Relaxed structures: KLaO2

One point defect at a time was put into KLaO2: O vacancy; K vacancy. The perfect cell has 32 atoms. Its lattice was held, and the atoms relaxed.

KLaO2 (P63/mmc), relaxed in r2SCAN+D4:
{"group": "P6_3/mmc", "cell": {"a": 3.699, "c": 12.5}, "sites": [["K", "2c", "1/3", "2/3", 0.25], ["La", "2a", 0, 0, 0], ["O", "4f", "1/3", "2/3", 0.5965]]}

A neutral O vacancy in KLaO2 (P63/mmc), 32-atom cell, relaxed in r2SCAN:
{"group": "P3m1", "cell": {"a": 7.412, "c": 12.553}, "sites": [["K", "1a", 0, 0, 0.2482], ["K", "1c", "2/3", "1/3", 0.7481], ["K", "3d", 0.002, 0.501, 0.2478], ["K", "3d", 0.1724, 0.3447, 0.7559], ["La", "1b", "1/3", "2/3", 0.0031], ["La", "1b", "1/3", "2/3", 0.4994], ["La", "3d", 0.3335, 0.1668, 0.0018], ["La", "3d", 0.3394, 0.1697, 0.4947], ["O", "1a", 0, 0, 0.9111], ["O", "1c", "2/3", "1/3", 0.0995], ["O", "1c", "2/3", "1/3", 0.4013], ["O", "3d", 0.1655, 0.3309, 0.4027], ["O", "3d", 0.1674, 0.3348, 0.0989], ["O", "3d", 0.5001, 0.0002, 0.9067], ["O", "3d", 0.5018, 0.0035, 0.5893]]}

A neutral O vacancy in KLaO2 (P63/mmc), 32-atom cell, relaxed in PBEsol:
{"group": "P3m1", "cell": {"a": 7.363, "c": 12.448}, "sites": [["K", "1a", 0, 0, 0.248], ["K", "1c", "2/3", "1/3", 0.7483], ["K", "3d", 0.0022, 0.5011, 0.2473], ["K", "3d", 0.1715, 0.3431, 0.756], ["La", "1b", "1/3", "2/3", 0.0028], ["La", "1b", "1/3", "2/3", 0.4991], ["La", "3d", 0.3336, 0.1668, 0.0021], ["La", "3d", 0.3396, 0.1698, 0.4944], ["O", "1a", 0, 0, 0.9121], ["O", "1c", "2/3", "1/3", 0.0997], ["O", "1c", "2/3", "1/3", 0.4025], ["O", "3d", 0.1653, 0.3306, 0.4031], ["O", "3d", 0.1675, 0.335, 0.0988], ["O", "3d", 0.5002, 0.0005, 0.9075], ["O", "3d", 0.5019, 0.0039, 0.588]]}

A neutral O vacancy in KLaO2 (P63/mmc), 32-atom cell, relaxed in r2SCAN+D4:
{"group": "P3m1", "cell": {"a": 7.398, "c": 12.5}, "sites": [["K", "1a", 0, 0, 0.2482], ["K", "1c", "2/3", "1/3", 0.7482], ["K", "3d", 0.0019, 0.501, 0.2478], ["K", "3d", 0.1724, 0.3448, 0.7557], ["La", "1b", "1/3", "2/3", 0.003], ["La", "1b", "1/3", "2/3", 0.4995], ["La", "3d", 0.3335, 0.1668, 0.0018], ["La", "3d", 0.3391, 0.1696, 0.4948], ["O", "1a", 0, 0, 0.9106], ["O", "1c", "2/3", "1/3", 0.0998], ["O", "1c", "2/3", "1/3", 0.4011], ["O", "3d", 0.1655, 0.331, 0.4024], ["O", "3d", 0.1674, 0.3348, 0.0992], ["O", "3d", 0.5001, 0.0003, 0.9064], ["O", "3d", 0.5017, 0.0034, 0.5899]]}

A neutral K vacancy in KLaO2 (P63/mmc), 32-atom cell, spin-polarized, relaxed in r2SCAN:
{"group": "P-6m2", "cell": {"a": 7.412, "c": 12.553}, "sites": [["K", "1f", "2/3", "1/3", 0.5], ["K", "3j", 0.0083, 0.5041, 0], ["K", "3k", 0.1624, 0.3249, 0.5], ["La", "2h", "1/3", "2/3", 0.2595], ["La", "6n", 0.3326, 0.1663, 0.2455], ["O", "2g", 0, 0, 0.3436], ["O", "2i", "2/3", "1/3", 0.1522], ["O", "6n", 0.1742, 0.3483, 0.1614], ["O", "6n", 0.5034, 0.0068, 0.3485]]}

A neutral K vacancy in KLaO2 (P63/mmc), 32-atom cell, spin-polarized, relaxed in PBEsol:
{"group": "P-6m2", "cell": {"a": 7.363, "c": 12.448}, "sites": [["K", "1f", "2/3", "1/3", 0.5], ["K", "3j", 0.0073, 0.5037, 0], ["K", "3k", 0.1628, 0.3256, 0.5], ["La", "2h", "1/3", "2/3", 0.2592], ["La", "6n", 0.3326, 0.1663, 0.2459], ["O", "2g", 0, 0, 0.3437], ["O", "2i", "2/3", "1/3", 0.1526], ["O", "6n", 0.1737, 0.3474, 0.1622], ["O", "6n", 0.5035, 0.007, 0.3479]]}

A neutral K vacancy in KLaO2 (P63/mmc), 32-atom cell, spin-polarized, relaxed in r2SCAN+D4:
{"group": "P-6m2", "cell": {"a": 7.398, "c": 12.5}, "sites": [["K", "1d", "1/3", "2/3", 0.5], ["K", "3j", 0.1624, 0.3248, 0], ["K", "3k", 0.3419, 0.1709, 0.5], ["La", "2g", 0, 0, 0.2597], ["La", "6n", 0.5004, 0.0008, 0.2453], ["O", "2h", "1/3", "2/3", 0.1518], ["O", "2i", "2/3", "1/3", 0.3439], ["O", "6n", 0.17, 0.34, 0.3488], ["O", "6n", 0.3183, 0.1591, 0.161]]}
